Relaxed structures: SrGeF6

Biaxial strain was applied to SrGeF6 in the (111) plane. Positive strain is tensile. Indices refer to the conventional cell of the ordered crystal (Fm-3m). The atoms and the rest of the lattice relaxed, so that the only stress is the imposed one.

SrGeF6 (Fm-3m), relaxed in r2SCAN (our DFT code):
{"group": "Fm-3m", "cell": {"a": 8.411}, "sites": [["F", "24e", 0, 0, 0.2861], ["Ge", "4b", 0, 0, 0.5], ["Sr", "4a", 0, 0, 0]]}

SrGeF6 (Fm-3m), relaxed in rev-vdW-DF2 (VASP):
{"group": "Fm-3m", "cell": {"a": 8.486}, "sites": [["F", "24e", 0, 0, 0.2839], ["Ge", "4b", 0, 0, 0.5], ["Sr", "4a", 0, 0, 0]]}

SrGeF6 (Fm-3m), relaxed in TM (VASP):
{"group": "Fm-3m", "cell": {"a": 8.435}, "sites": [["F", "24e", 0, 0, 0.2845], ["Ge", "4b", 0, 0, 0.5], ["Sr", "4a", 0, 0, 0]]}

SrGeF6 (Fm-3m), -2.4% biaxial strain in the (111) plane, relaxed in r2SCAN (our DFT code):
{"group": "R-3m", "cell": {"a": 5.805, "c": 15.105}, "sites": [["F", "18h", 0.0424, 0.5212, 0.2357], ["Ge", "3b", 0, 0, 0.5], ["Sr", "3a", 0, 0, 0]]}

SrGeF6 (Fm-3m), -2.4% biaxial strain in the (111) plane, relaxed in PBEsol (our DFT code):
{"group": "R-3m", "cell": {"a": 5.799, "c": 15.08}, "sites": [["F", "18h", 0.0405, 0.5203, 0.2363], ["Ge", "3b", 0, 0, 0.5], ["Sr", "3a", 0, 0, 0]]}

SrGeF6 (Fm-3m), -2.4% biaxial strain in the (111) plane, relaxed in rev-vdW-DF2 (VASP):
{"group": "R-3m", "cell": {"a": 5.856, "c": 15.241}, "sites": [["F", "18h", 0.0395, 0.5197, 0.2365], ["Ge", "3b", 0, 0, 0.5], ["Sr", "3a", 0, 0, 0]]}

SrGeF6 (Fm-3m), -2.4% biaxial strain in the (111) plane, relaxed in r2SCAN+SOC (our DFT code):
{"group": "R-3m", "cell": {"a": 5.805, "c": 15.105}, "sites": [["F", "18h", 0.0424, 0.5212, 0.2357], ["Ge", "3b", 0, 0, 0.5], ["Sr", "3a", 0, 0, 0]]}

SrGeF6 (Fm-3m), -2.4% biaxial strain in the (111) plane, relaxed in HSE06 (our DFT code):
{"group": "R-3m", "cell": {"a": 5.815, "c": 15.108}, "sites": [["F", "18h", 0.0432, 0.5216, 0.2358], ["Ge", "3b", 0, 0, 0.5], ["Sr", "3a", 0, 0, 0]]}

SrGeF6 (Fm-3m), -1.2% biaxial strain in the (111) plane, relaxed in r2SCAN (our DFT code):
{"group": "R-3m", "cell": {"a": 5.876, "c": 14.841}, "sites": [["F", "18h", 0.0453, 0.5227, 0.2368], ["Ge", "3b", 0, 0, 0.5], ["Sr", "3a", 0, 0, 0]]}

SrGeF6 (Fm-3m), -1.2% biaxial strain in the (111) plane, relaxed in PBEsol (our DFT code):
{"group": "R-3m", "cell": {"a": 5.87, "c": 14.822}, "sites": [["F", "18h", 0.0434, 0.5217, 0.2373], ["Ge", "3b", 0, 0, 0.5], ["Sr", "3a", 0, 0, 0]]}

SrGeF6 (Fm-3m), -1.2% biaxial strain in the (111) plane, relaxed in rev-vdW-DF2 (VASP):
{"group": "R-3m", "cell": {"a": 5.928, "c": 14.973}, "sites": [["F", "18h", 0.0424, 0.5212, 0.2376], ["Ge", "3b", 0, 0, 0.5], ["Sr", "3a", 0, 0, 0]]}

SrGeF6 (Fm-3m), -1.2% biaxial strain in the (111) plane, relaxed in r2SCAN+SOC (our DFT code):
{"group": "R-3m", "cell": {"a": 5.876, "c": 14.841}, "sites": [["F", "18h", 0.0453, 0.5227, 0.2368], ["Ge", "3b", 0, 0, 0.5], ["Sr", "3a", 0, 0, 0]]}

SrGeF6 (Fm-3m), -1.2% biaxial strain in the (111) plane, relaxed in HSE06 (our DFT code):
{"group": "R-3m", "cell": {"a": 5.887, "c": 14.855}, "sites": [["F", "18h", 0.046, 0.523, 0.2367], ["Ge", "3b", 0, 0, 0.5], ["Sr", "3a", 0, 0, 0]]}

SrGeF6 (Fm-3m), +1.2% biaxial strain in the (111) plane, relaxed in r2SCAN (our DFT code):
{"group": "R-3m", "cell": {"a": 6.019, "c": 14.285}, "sites": [["F", "18h", 0.051, 0.5255, 0.2392], ["Ge", "3b", 0, 0, 0.5], ["Sr", "3a", 0, 0, 0]]}

SrGeF6 (Fm-3m), +1.2% biaxial strain in the (111) plane, relaxed in PBEsol (our DFT code):
{"group": "R-3m", "cell": {"a": 6.013, "c": 14.282}, "sites": [["F", "18h", 0.0489, 0.5245, 0.2396], ["Ge", "3b", 0, 0, 0.5], ["Sr", "3a", 0, 0, 0]]}

SrGeF6 (Fm-3m), +1.2% biaxial strain in the (111) plane, relaxed in rev-vdW-DF2 (VASP):
{"group": "R-3m", "cell": {"a": 6.072, "c": 14.416}, "sites": [["F", "18h", 0.0479, 0.5239, 0.2399], ["Ge", "3b", 0, 0, 0.5], ["Sr", "3a", 0, 0, 0]]}

SrGeF6 (Fm-3m), +1.2% biaxial strain in the (111) plane, relaxed in r2SCAN+SOC (our DFT code):
{"group": "R-3m", "cell": {"a": 6.019, "c": 14.286}, "sites": [["F", "18h", 0.051, 0.5255, 0.2392], ["Ge", "3b", 0, 0, 0.5], ["Sr", "3a", 0, 0, 0]]}

SrGeF6 (Fm-3m), +1.2% biaxial strain in the (111) plane, relaxed in HSE06 (our DFT code):
{"group": "R-3m", "cell": {"a": 6.03, "c": 14.328}, "sites": [["F", "18h", 0.0515, 0.5257, 0.2389], ["Ge", "3b", 0, 0, 0.5], ["Sr", "3a", 0, 0, 0]]}

SrGeF6 (Fm-3m), +2.4% biaxial strain in the (111) plane, relaxed in r2SCAN (our DFT code):
{"group": "R-3m", "cell": {"a": 6.09, "c": 13.996}, "sites": [["F", "18h", 0.0537, 0.5268, 0.2405], ["Ge", "3b", 0, 0, 0.5], ["Sr", "3a", 0, 0, 0]]}

SrGeF6 (Fm-3m), +2.4% biaxial strain in the (111) plane, relaxed in PBEsol (our DFT code):
{"group": "R-3m", "cell": {"a": 6.084, "c": 13.999}, "sites": [["F", "18h", 0.0516, 0.5258, 0.2409], ["Ge", "3b", 0, 0, 0.5], ["Sr", "3a", 0, 0, 0]]}

SrGeF6 (Fm-3m), +2.4% biaxial strain in the (111) plane, relaxed in rev-vdW-DF2 (VASP):
{"group": "R-3m", "cell": {"a": 6.144, "c": 14.121}, "sites": [["F", "18h", 0.0505, 0.5253, 0.2412], ["Ge", "3b", 0, 0, 0.5], ["Sr", "3a", 0, 0, 0]]}

SrGeF6 (Fm-3m), +2.4% biaxial strain in the (111) plane, relaxed in TM (VASP):
{"group": "R-3m", "cell": {"a": 6.108, "c": 13.998}, "sites": [["F", "18h", 0.0517, 0.5258, 0.2413], ["Ge", "3b", 0, 0, 0.5], ["Sr", "3a", 0, 0, 0]]}

SrGeF6 (Fm-3m), +2.4% biaxial strain in the (111) plane, relaxed in r2SCAN+SOC (our DFT code):
{"group": "R-3m", "cell": {"a": 6.09, "c": 13.996}, "sites": [["F", "18h", 0.0537, 0.5268, 0.2405], ["Ge", "3b", 0, 0, 0.5], ["Sr", "3a", 0, 0, 0]]}

SrGeF6 (Fm-3m), +2.4% biaxial strain in the (111) plane, relaxed in HSE06 (our DFT code):
{"group": "R-3m", "cell": {"a": 6.101, "c": 14.056}, "sites": [["F", "18h", 0.0541, 0.5271, 0.2401], ["Ge", "3b", 0, 0, 0.5], ["Sr", "3a", 0, 0, 0]]}

SrGeF6 (Fm-3m), +2.4% biaxial strain in the (111) plane, other dimensions held, relaxed in r2SCAN (our DFT code):
{"group": "R-3m", "cell": {"a": 6.09, "c": 14.568}, "sites": [["F", "18h", 0.0529, 0.5265, 0.2382], ["Ge", "3b", 0, 0, 0.5], ["Sr", "3a", 0, 0, 0]]}

SrGeF6 (Fm-3m), +2.4% biaxial strain in the (111) plane, other dimensions held, relaxed in PBEsol (our DFT code):
{"group": "R-3m", "cell": {"a": 6.084, "c": 14.554}, "sites": [["F", "18h", 0.0508, 0.5254, 0.2387], ["Ge", "3b", 0, 0, 0.5], ["Sr", "3a", 0, 0, 0]]}

SrGeF6 (Fm-3m), +2.4% biaxial strain in the (111) plane, other dimensions held, relaxed in rev-vdW-DF2 (VASP):
{"group": "R-3m", "cell": {"a": 6.144, "c": 14.698}, "sites": [["F", "18h", 0.0498, 0.5249, 0.2389], ["Ge", "3b", 0, 0, 0.5], ["Sr", "3a", 0, 0, 0]]}

SrGeF6 (Fm-3m), +2.4% biaxial strain in the (111) plane, other dimensions held, relaxed in r2SCAN+SOC (our DFT code):
{"group": "R-3m", "cell": {"a": 6.09, "c": 14.568}, "sites": [["F", "18h", 0.0529, 0.5265, 0.2382], ["Ge", "3b", 0, 0, 0.5], ["Sr", "3a", 0, 0, 0]]}

SrGeF6 (Fm-3m), +2.4% biaxial strain in the (111) plane, other dimensions held, relaxed in HSE06 (our DFT code):
{"group": "R-3m", "cell": {"a": 6.101, "c": 14.595}, "sites": [["F", "18h", 0.0535, 0.5268, 0.238], ["Ge", "3b", 0, 0, 0.5], ["Sr", "3a", 0, 0, 0]]}
